Tetragonal YOs2Al2B from first principles

YOs2Al2B was derived from LaOs2Al2B (P4/mmm) by replacing La by Y.

We optimised the atoms and lattice with plane-wave PBEsol in our DFT code, keeping the symmetry. For comparison we relaxed it with the hybrid HSE06 (our DFT code), the machine-learned potential PET-OMat-S and r2SCAN (VASP).

Computing times, on virtual CPUs of a shared AMD EPYC server
Method | k-points | One run
PBEsol (our DFT code) | 9×9×7 | 19 s on 1 CPU
r2SCAN (VASP) | 9×9×7 | not given
TM (VASP) | 9×9×7 | not given
HSE06 (our DFT code) | 7×7×6 | 70 s on 4 CPUs
RPA@r2SCAN (VASP) | n/a | not given
PET-OMat-S | n/a | under 1 s on 1 CPU
One run is the wall time to compute the 6-atom cell from scratch, at fixed geometry with those k-points, plus any analysis of its bands, orbitals and charges, which differs between methods. The RPA's time for a cell covers about twenty starts of its program, on the primitive cell and several k-meshes, which count as one run.

HSE06 tends to make a metal's bands too wide and its moments too large, so a GGA is often nearer to measurement. The density of states is a broadened average over interpolated bands, and can be 20% or more from the value at the Fermi level itself.

Tetragonal, P4/mmm (No. 123), with a = 4.178 Å, c = 5.412 Å
B 1b (0, 0, 1/2)
Al 2h (1/2, 1/2, 0.235)
Y 1a (0, 0, 0)
Os 2e (0, 1/2, 1/2)

At 0 K, PBEsol finds no imaginary vibration at the zone centre. The RPA's numerical error is about 5 meV per atom in a crystal with a clear gap and 15 in one without, or at times three times that, so it doesn't resolve smaller differences. In RPA@r2SCAN (VASP), at the PBEsol geometry and so with some strain energy, this crystal's formation energy from the elements is −0.508 eV/atom.

Formation energy (eV/atom): PBEsol gives −0.492, HSE06 gives −0.626, PET-OMat-S gives −0.521, r2SCAN gives −0.597
Volume per atom (Å³): PBEsol gives 15.74, HSE06 gives 15.83, PET-OMat-S gives 16.15, r2SCAN gives 15.98
Bulk modulus (GPa): PBEsol gives 172, HSE06 gives 174, PET-OMat-S gives 156, r2SCAN gives 172
Density of states at E_F (states/eV per atom): PBEsol gives 0.38, HSE06 gives 0.28, r2SCAN gives 0.35
Shear modulus (GPa): PBEsol gives 103, HSE06 gives 111, PET-OMat-S gives 94, r2SCAN gives 106
Debye temperature from elasticity (K): PBEsol gives 437, HSE06 gives 453, PET-OMat-S gives 419, r2SCAN gives 443
Highest phonon at Γ (cm⁻¹): PBEsol gives 660, HSE06 gives 643, PET-OMat-S gives 632, r2SCAN gives 653

It has no band gap in PBEsol. It has none in HSE06 either.